Crystal record: Ag2C2N2TeS (Pmn21)

Ag2C2N2TeS was derived from AgCNS (Pnnm) by replacing 50% of the S by Te in an ordered pattern.

The geometry is from r2SCAN (VASP, 520 eV cutoff) under symmetry constraints. Single-point runs followed with the hybrid HSE06 (VASP). Values from PBEsol (VASP) follow a separate relaxation.

Computing times, on virtual CPUs of a shared Intel Xeon server
Method | k-points | One run
r2SCAN (VASP) | 4×2×6 | not given
r2SCAN (GPAW) | 4×2×6 | 15 min on 8 CPUs
PBEsol (VASP) | 4×2×6 | not given
TPSS (VASP) | 4×2×6 | not given
TASK (VASP) | 4×2×6 | not given
M06-SX (VASP) | 2×1×3 | not given
HSE06 (VASP) | 2×1×3 | not given
One run is the wall time to compute the 16-atom cell from scratch, at fixed geometry with those k-points, plus any analysis of its bands, orbitals and charges, which differs between methods.

Spin-orbit coupling is left out of the properties listed below, though the crystal holds Te. The formation energy's elemental references include diamond-cubic C and the S8 molecule.

Property | r2SCAN | HSE06 | PBEsol
Band gap (eV) | 2.17 | 2.87 | 1.62
Formation energy (eV/atom) | 0.269 | n/a | 0.355
Volume per atom (Å³) | 23.12 | n/a | 22.73
Harmonic-mean electron mass (m_e) | 0.636 | n/a | 0.499
Harmonic-mean hole mass (m_e) | 0.58 | n/a | 0.51

In r2SCAN the gap is direct; the valence edge is mainly Te p and Ag d.

At 0 K, the machine-learned potential PET-MAD-S 1.6 finds a vibration that is very soft or unstable. In r2SCAN it is unstable against its elements.

The crystal is orthorhombic (Pmn21). Its primitive cell in extended XYZ format, in Å:
16
Lattice="7.2147 0 0 0 11.3434 0 0 0 4.5194" pbc="T T T"
C 2.516 9.881 0
C 4.822 1.384 0
C 6 7.056 2.26
C 1.091 4.21 2.26
N 1.878 10.865 0
N 5.516 0.444 0
N 5.306 6.116 2.26
N 1.729 5.194 2.26
S 3.373 8.471 0
S 0.234 2.8 2.26
Te 3.709 3.077 0
Te 7.113 8.748 2.26
Ag 1.24 1.659 0
Ag 5.773 9.591 0
Ag 5.049 3.919 2.26
Ag 2.368 7.331 2.26